Computed properties of La2ScTiO6 (P21/c)

The starting structure is a calculated one from the Alexandria database (agm004933857).

The geometry is from HSE06 (420 eV cutoff) under symmetry constraints. Values from r2SCAN and the machine-learned potential MACE-MPA-0 follow a separate relaxation.

Computing times, on virtual CPUs of a shared AMD EPYC server
Method | k-points | One run
HSE06 | 5×4×3 | 2.7 min on 6 CPUs
r2SCAN | 7×5×4 | 55 s on 8 CPUs
r2SCAN+D3(BJ)-ATM | 7×5×4 | 85 s on 2 CPUs
HSEsol | 4×3×2 | 3.1 min on 2 CPUs
MACE-MPA-0 | n/a | under 1 s on 1 CPU
One run is the wall time to compute the 20-atom cell from scratch, at fixed geometry with those k-points, plus any analysis of its bands, orbitals and charges, which differs between methods. Semilocal runs correct the energies, forces and stresses of HSE06 for a coarse k-mesh, and a single run's time leaves them out.

Bulk La2ScTiO6 was computed with parallel spins. At its relaxed geometry under PBEsol, one antiparallel start ends within 15 meV per magnetic atom, so the true order is left open. That test may not hold for HSE06, which finds much larger moments.

Property | HSE06 | r2SCAN | MACE-MPA-0
Band gap (eV) | 2.14 | 0.34 | n/a
Formation energy (eV/atom) | −3.548 | −3.675 | −3.526
Spin moment per atom (μB) | 0.10 | 0.10 | n/a
Volume per atom (Å³) | 12.86 | 12.89 | 12.96
Bulk modulus (GPa) | n/a | n/a | 152
Shear modulus (GPa) | n/a | n/a | 63

PBEsol+DMFT in the program w2dynamics has no result, as its self-consistent loop didn't settle.

At 0 K, PBEsol in a DFT program finds no imaginary vibration at the zone centre.

data_La2ScTiO6
_symmetry_space_group_name_H-M 'P21/c'
_symmetry_Int_Tables_number 14
_cell_length_a 5.644
_cell_length_b 5.716
_cell_length_c 9.725
_cell_angle_alpha 90
_cell_angle_beta 124.94
_cell_angle_gamma 90
loop_
_atom_site_label
_atom_site_fract_x
_atom_site_fract_y
_atom_site_fract_z
O1 0.1605 0.978 0.2539
O2 0.2533 0.2998 0.0459
O3 0.3466 0.7936 0.0519
Sc1 0 0 0
Ti1 0.5 0 0.5
La1 0.737 0.0504 0.2479